Computed properties of Sc3Bi2Se (Immm)

Sc3Bi2Se was modelled from Sc3As2Se (Immm) by replacing As by Bi.

Our DFT code relaxed the cell in r2SCAN, with our DFT code's soft PAW datasets, plane waves to 500 eV, Gaussian smearing of 0.1 eV. A copy was also relaxed with the hybrid HSE06 (our DFT code), PBEsol (our DFT code) and the machine-learned potential MACE-MPA-0.

Computing times, on virtual CPUs of a shared AMD EPYC server
Method | k-points | One run
r2SCAN (our DFT code) | 10×10×10 | 88 s on 1 CPU
PBEsol (our DFT code) | 10×10×10 | 50 s on 1 CPU
r2SCAN+SOC (our DFT code) | 10×10×10 | 79 s on 4 CPUs
OFR2 (VASP) | 10×10×10 | not given
HSE06 (our DFT code) | 8×8×8 | 42 s on 8 CPUs
MACE-MPA-0 | n/a | under 1 s on 1 CPU
One run is the wall time to compute the 6-atom cell from scratch, at fixed geometry with those k-points, plus any analysis of its bands, orbitals and charges, which differs between methods.

HSE06 tends to make a metal's bands too wide and its moments too large, so a GGA is often nearer to measurement. The density of states is a broadened average over interpolated bands, and can be 20% or more from the value at the Fermi level itself.

The crystal is orthorhombic (Immm). Its primitive cell in extended XYZ format, in Å:
6
Lattice="-4.0937 0 0 0 5.8724 0 2.0469 -2.9362 -6.2073" pbc="T T T"
Sc 0 0 0
Sc -2.047 2.936 -1.896
Sc 0 0 -4.312
Bi 0 2.936 -4.082
Bi -2.047 0 -2.125
Se 0 2.936 0

Formation energy (eV/atom): r2SCAN gives −1.147, HSE06 gives −1.128, PBEsol gives −1.021, MACE-MPA-0 gives −0.955
Volume per atom (Å³): r2SCAN gives 24.87, HSE06 gives 24.63, PBEsol gives 23.98, MACE-MPA-0 gives 25.01
Bulk modulus (GPa): PBEsol gives 71, MACE-MPA-0 gives 62
Density of states at E_F (states/eV per atom): r2SCAN gives 0.42, HSE06 gives 0.33, PBEsol gives 0.42
Shear modulus (GPa): PBEsol gives 38, MACE-MPA-0 gives 38
Debye temperature from elasticity (K): PBEsol gives 263, MACE-MPA-0 gives 264
Highest phonon at Γ (cm⁻¹): r2SCAN gives 221, HSE06 gives 226, PBEsol gives 227, MACE-MPA-0 gives 200

It has no band gap in r2SCAN, and the states at the Fermi level are mainly Sc d. It has none in HSE06 either.

At 0 K, r2SCAN finds no imaginary vibration at the zone centre.